Crystal record: Zr6Co3RuSn6 (P-6)

Zr6Co3RuSn6 was built from Zr3Co2In3 (P-62m) by replacing In by Sn, then replacing 25% of the Co by Ru in an ordered pattern.

How was it computed?
The geometry is from r2SCAN (VASP, 450 eV cutoff) under symmetry constraints. Values from PBEsol (VASP) and the machine-learned potential PET-OMat-S follow a separate relaxation.

Computing times, on virtual CPUs of a shared Intel Xeon server
Method | k-points | One run
r2SCAN (VASP) | 5×5×5 | not given
r2SCAN (GPAW) | 5×5×5 | 6.5 min on 8 CPUs
PBEsol (VASP) | 5×5×5 | not given
PET-OMat-S | n/a | under 1 s on 1 CPU
One run is the wall time to compute the 16-atom cell from scratch, at fixed geometry with those k-points, plus any analysis of its bands, orbitals and charges, which differs between methods.

The properties listed below are for a state with no moment on Co. The density of states is a broadened average over interpolated bands, and can be 20% or more from the value at the Fermi level itself.

What does the calculation predict?
Property | r2SCAN | PBEsol | PET-OMat-S
Formation energy (eV/atom) | −0.420 | −0.505 | −0.455
Volume per atom (Å³) | 19.29 | 18.81 | 19.61
Bulk modulus (GPa) | n/a | n/a | 112
Density of states within 0.4 eV of E_F (states/eV per atom) | 0.59 | 0.62 | n/a

It has no band gap in r2SCAN, and the states at the Fermi level are mainly Co d and Zr d.

What is known of its stability?
At 0 K, PET-OMat-S finds no imaginary vibration in a supercell of 32 atoms. Its r2SCAN energy of mixing from Zr3Co2Sn3 and Zr3Ru2Sn3 in the P-62m structure is +4 meV/atom.

Where are the atoms?
data_Zr6Co3RuSn6
_symmetry_space_group_name_H-M 'P-6'
_symmetry_Int_Tables_number 174
_cell_length_a 7.294
_cell_length_b 7.294
_cell_length_c 6.697
_cell_angle_alpha 90
_cell_angle_beta 90
_cell_angle_gamma 120
loop_
_atom_site_label
_atom_site_fract_x
_atom_site_fract_y
_atom_site_fract_z
Ru1 0.6667 0.3333 0
Co1 0.6667 0.3333 0.5
Co2 0.3333 0.6667 0
Co3 0.3333 0.6667 0.5
Zr1 0.0042 0.5971 0.2508
Sn1 0.0043 0.2538 0
Sn2 0.2552 0.0023 0.5